Relaxed structures: NbSiC2

In NbSiC2, every Si atom was replaced by Al or Ta. Each began in the structure of NbSiC2, and the atoms and the lattice relaxed within its symmetry.

NbAlC2 (P3m1), relaxed in PBE (GPAW):
{"group": "P3m1", "cell": {"a": 3.557, "c": 4.569}, "sites": [["Al", "1b", "1/3", "2/3", 0.4465], ["C", "1b", "1/3", "2/3", 0.9141], ["C", "1c", "2/3", "1/3", 0.4219], ["Nb", "1c", "2/3", "1/3", 0.9675]]}

NbTaC2 (P-6m2), relaxed in PBE (GPAW):
{"group": "P-6m2", "cell": {"a": 3.705, "c": 4.431}, "sites": [["C", "1b", 0, 0, 0.5], ["C", "1c", "1/3", "2/3", 0], ["Nb", "1d", "1/3", "2/3", 0.5], ["Ta", "1a", 0, 0, 0]]}

NbAlC2 (P3m1), held on the lattice of NbSiC2, relaxed in PBE (GPAW):
{"group": "P3m1", "cell": {"a": 3.217, "c": 5.539}, "sites": [["Al", "1b", "1/3", "2/3", 0.4917], ["C", "1b", "1/3", "2/3", 0.8674], ["C", "1c", "2/3", "1/3", 0.3736], ["Nb", "1c", "2/3", "1/3", 0.0173]]}
